Relaxed structures: Sr2Pt3ZnGe4

The amount of Co in Sr2Pt3ZnGe4 was varied, by putting it in place of one Pt atom (4-fold site) in cells of 50 and 20 atoms. In each cell the atoms and the lattice relaxed.

Co substituting for Pt (4-fold site) in Sr2Pt3ZnGe4 (P-4m2), 6.67% Co, relaxed in r2SCAN:
{"group": "P-4", "cell": {"a": 9.829, "c": 10.162}, "sites": [["Co", "1a", 0, 0, 0], ["Ge", "1b", 0, 0, 0.5], ["Ge", "1d", 0.5, 0.5, 0.5], ["Ge", "2g", 0, 0.5, 0.878], ["Ge", "4h", 0.0891, 0.8206, 0.1367], ["Ge", "4h", 0.1009, 0.304, 0.5002], ["Ge", "4h", 0.2022, 0.5986, 0.5028], ["Ge", "4h", 0.295, 0.4066, 0.1258], ["Pt", "2g", 0, 0.5, 0.627], ["Pt", "4h", 0.1012, 0.7981, 0.3835], ["Pt", "4h", 0.1944, 0.6233, 0.0026], ["Pt", "4h", 0.3001, 0.403, 0.3751], ["Sr", "2g", 0, 0.5, 0.2485], ["Sr", "4h", 0.1023, 0.7966, 0.7435], ["Sr", "4h", 0.2988, 0.4015, 0.7539], ["Zn", "1c", 0.5, 0.5, 0], ["Zn", "4h", 0.0964, 0.2873, 0.0003]]}

Co substituting for Pt (4-fold site) in Sr2Pt3ZnGe4 (P-4m2), 6.67% Co, relaxed in PBEsol:
{"group": "P-4", "cell": {"a": 9.757, "c": 10.11}, "sites": [["Co", "1b", 0, 0, 0.5], ["Ge", "1a", 0, 0, 0], ["Ge", "1c", 0.5, 0.5, 0], ["Ge", "2g", 0, 0.5, 0.379], ["Ge", "4h", 0.0889, 0.8214, 0.6379], ["Ge", "4h", 0.1008, 0.3045, 0], ["Ge", "4h", 0.2024, 0.5984, 0.0038], ["Ge", "4h", 0.2938, 0.4073, 0.625], ["Pt", "2g", 0, 0.5, 0.1295], ["Pt", "4h", 0.1018, 0.7978, 0.8826], ["Pt", "4h", 0.1946, 0.6239, 0.5033], ["Pt", "4h", 0.2999, 0.4035, 0.8731], ["Sr", "2g", 0, 0.5, 0.7483], ["Sr", "4h", 0.1024, 0.7967, 0.2438], ["Sr", "4h", 0.2989, 0.4019, 0.2544], ["Zn", "1d", 0.5, 0.5, 0.5], ["Zn", "4h", 0.0957, 0.2862, 0.5003]]}

Co substituting for Pt (4-fold site) in Sr2Pt3ZnGe4 (P-4m2), 6.67% Co, relaxed in HSE06:
{"group": "P-4", "cell": {"a": 9.832, "c": 10.15}, "sites": [["Co", "1a", 0, 0, 0], ["Ge", "1b", 0, 0, 0.5], ["Ge", "1d", 0.5, 0.5, 0.5], ["Ge", "2g", 0, 0.5, 0.8765], ["Ge", "4h", 0.0888, 0.8216, 0.1367], ["Ge", "4h", 0.1008, 0.3037, 0.5005], ["Ge", "4h", 0.2019, 0.599, 0.5031], ["Ge", "4h", 0.2957, 0.406, 0.1272], ["Pt", "2g", 0, 0.5, 0.6256], ["Pt", "4h", 0.1009, 0.7985, 0.3845], ["Pt", "4h", 0.1949, 0.6214, 0.0028], ["Pt", "4h", 0.2998, 0.4032, 0.377], ["Sr", "2g", 0, 0.5, 0.2496], ["Sr", "4h", 0.1025, 0.7965, 0.7435], ["Sr", "4h", 0.299, 0.4013, 0.753], ["Zn", "1c", 0.5, 0.5, 0], ["Zn", "4h", 0.0968, 0.2891, 0.0003]]}

Co substituting for Pt (4-fold site) in Sr2Pt3ZnGe4 (P-4m2), 16.7% Co, relaxed in r2SCAN:
{"group": "I-42m", "cell": {"a": 6.157, "c": 20.481}, "sites": [["Co", "2a", 0, 0, 0], ["Ge", "4d", 0, 0.5, 0.25], ["Ge", "4e", 0, 0, 0.2487], ["Ge", "8i", 0.2326, 0.2326, 0.0641], ["Pt", "2b", 0, 0, 0.5], ["Pt", "8i", 0.2483, 0.2483, 0.6882], ["Sr", "8i", 0.2444, 0.2444, 0.3753], ["Zn", "4c", 0, 0.5, 0]]}

Co substituting for Pt (4-fold site) in Sr2Pt3ZnGe4 (P-4m2), 16.7% Co, relaxed in PBEsol:
{"group": "I-42m", "cell": {"a": 6.11, "c": 20.387}, "sites": [["Co", "2a", 0, 0, 0], ["Ge", "4d", 0, 0.5, 0.25], ["Ge", "4e", 0, 0, 0.2487], ["Ge", "8i", 0.233, 0.233, 0.0641], ["Pt", "2b", 0, 0, 0.5], ["Pt", "8i", 0.2482, 0.2482, 0.6872], ["Sr", "8i", 0.245, 0.245, 0.3755], ["Zn", "4c", 0, 0.5, 0]]}

Co substituting for Pt (4-fold site) in Sr2Pt3ZnGe4 (P-4m2), 16.7% Co, relaxed in HSE06:
{"group": "I-42m", "cell": {"a": 6.164, "c": 20.449}, "sites": [["Co", "2a", 0, 0, 0], ["Ge", "4d", 0, 0.5, 0.25], ["Ge", "4e", 0, 0, 0.2482], ["Ge", "8i", 0.2296, 0.2296, 0.0644], ["Pt", "2b", 0, 0, 0.5], ["Pt", "8i", 0.2482, 0.2482, 0.6889], ["Sr", "8i", 0.2427, 0.2427, 0.3751], ["Zn", "4c", 0, 0.5, 0]]}
